Crystal record: Mg3Rh2Ir (Cmmm)

This crystal was built from Mg3Rh2Ni (Cmmm) by replacing Ni by Ir.

Method
r2SCAN: meta-GGA DFT (our DFT code), gave the structure
PBEsol: plane-wave DFT (our DFT code), relaxed for itself

Computing times, on virtual CPUs of a shared AMD EPYC server
Method | k-points | One run
r2SCAN (our DFT code) | 9×9×12 | 51 s on 1 CPU
PBEsol (our DFT code) | 9×9×12 | 33 s on 1 CPU
OFR2 (VASP) | 9×9×12 | not given
r2SCAN+rVV10 (our DFT code) | 9×9×12 | 48 s on 1 CPU
HSE06 (our DFT code) | 7×7×10 | 55 s on 6 CPUs
One run is the wall time to compute the 6-atom cell from scratch, at fixed geometry with those k-points, plus any analysis of its bands, orbitals and charges, which differs between methods.

The plasma energy is the unscreened one, from the bands' slopes on the Fermi surface, which was sampled on a fine grid of its own, and not on the k-mesh. It is not the plasmon's energy, which is shifted by transitions between bands. Among metals that have been measured, Drude fits to optical data mostly come within 10% of such values for simple and noble metals. They are up to about 40% lower for transition metals and their compounds, and lower still for strongly correlated ones. The mean over directions is a root mean square. Spin-orbit coupling can matter with Ir: in tests on metals with 5d elements, it lowered the plasma energy by 5% typically and 17% at most. The resistivity is only the part that phonons cause in a perfect, ordered crystal, by the Boltzmann equation with harmonic phonons and no thermal expansion. In tests, half of 74 compounds measured 1.1 to 2 times r2SCAN's value, or 1.2 to 2.1 times PBEsol's, in part from their defects. A quarter measured more, carbides often several times as much, and a few about a third less than was computed. Spin-orbit coupling is left out, and can matter with Ir: in tests with Ta, W, Re, Ir and Pt, leaving it out put the resistivity 4 to 36% low. The mean over directions is the inverse of the mean conductivity, and is near a polycrystal's value.

Structure
The crystal is orthorhombic (Cmmm). Its primitive cell in extended XYZ format, in Å:
6
Lattice="2.1871 -6.5575 0 2.1871 6.5575 0 0 0 3.0868" pbc="T T T"
Mg 0 0 0
Mg 2.187 -2.19 0
Mg 2.187 2.19 0
Ir 2.187 0 1.543
Rh 2.187 -4.371 1.543
Rh 2.187 4.371 1.543

Stability
At 0 K, r2SCAN finds no imaginary vibration in a supercell of 216 atoms.

Properties
Property | Method and value
Formation energy (eV/atom) | r2SCAN gives −0.408, PBEsol gives −0.311
Volume per atom (Å³) | r2SCAN gives 14.76, PBEsol gives 14.65
Resistivity from phonons at 300 K (mean over directions), in μΩ cm | r2SCAN gives 5.67, PBEsol gives 9.84
Drude plasma energy (mean over directions), in eV | r2SCAN gives 7.18, PBEsol gives 6.91

It has no band gap in r2SCAN, and the states at the Fermi level are mainly Rh d and Ir d. It has none in HSE06 either.